Computed properties of Nb2IrPd (P4/mmm)

The starting structure is a calculated one from the Alexandria database (agm003631616).

Our DFT code relaxed the cell in r2SCAN, with our DFT code's soft PAW datasets, plane waves to 500 eV, Gaussian smearing of 0.1 eV. That geometry also served for the hybrid HSE06 (our DFT code). A copy was also relaxed with PBEsol (our DFT code) and the machine-learned potential PET-MAD-S 1.6.

Computing times, on virtual CPUs of a shared AMD EPYC server
Method | k-points | One run
r2SCAN (our DFT code) | 14×14×5 | 38 s on 1 CPU
r2SCAN (VASP) | 14×14×5 | not given
PBEsol (our DFT code) | 14×14×5 | 24 s on 1 CPU
v2-sregTM (VASP) | 14×14×5 | not given
r2SCAN+rVV10 (our DFT code) | 14×14×5 | 25 s on 1 CPU
HSE06 (our DFT code) | 13×13×5 | 30 s on 6 CPUs
PET-MAD-S 1.6 | n/a | under 1 s on 1 CPU
One run is the wall time to compute the 4-atom cell from scratch, at fixed geometry with those k-points, plus any analysis of its bands, orbitals and charges, which differs between methods.

The Fermi velocity is from interpolated bands, which at times puts it 10 to 20% too low. HSE06 tends to make a metal's bands too wide and its moments too large, so a GGA is often nearer to measurement. The density of states is a broadened average over interpolated bands, and can be 20% or more from the value at the Fermi level itself.

Formation energy (eV/atom): r2SCAN gives −0.472, PBEsol gives −0.457, PET-MAD-S 1.6 gives −0.445
Volume per atom (Å³): r2SCAN gives 15.99, PBEsol gives 15.67, PET-MAD-S 1.6 gives 16.08
Bulk modulus (GPa): PBEsol gives 241, PET-MAD-S 1.6 gives 210
Density of states at E_F (states/eV per atom): r2SCAN gives 0.75, HSE06 gives 0.63, PBEsol gives 0.78
Shear modulus (GPa): PBEsol gives 103, PET-MAD-S 1.6 gives 84
Debye temperature from elasticity (K): PBEsol gives 378, PET-MAD-S 1.6 gives 343
Highest phonon at Γ (cm⁻¹): PBEsol gives 231, PET-MAD-S 1.6 gives 237
Mean Fermi velocity (10⁵ m/s): r2SCAN gives 5.3, HSE06 gives 6.1, PBEsol gives 5.2

It has no band gap in r2SCAN. It has none in HSE06 either.

At 0 K, PBEsol finds no imaginary vibration at the zone centre.

The crystal is tetragonal (P4/mmm). Its primitive cell in extended XYZ format, in Å:
4
Lattice="2.825 0 0 0 2.825 0 0 0 8.0153" pbc="T T T"
Nb 0 0 1.931
Nb 0 0 6.084
Pd 1.412 1.412 4.008
Ir 1.412 1.412 0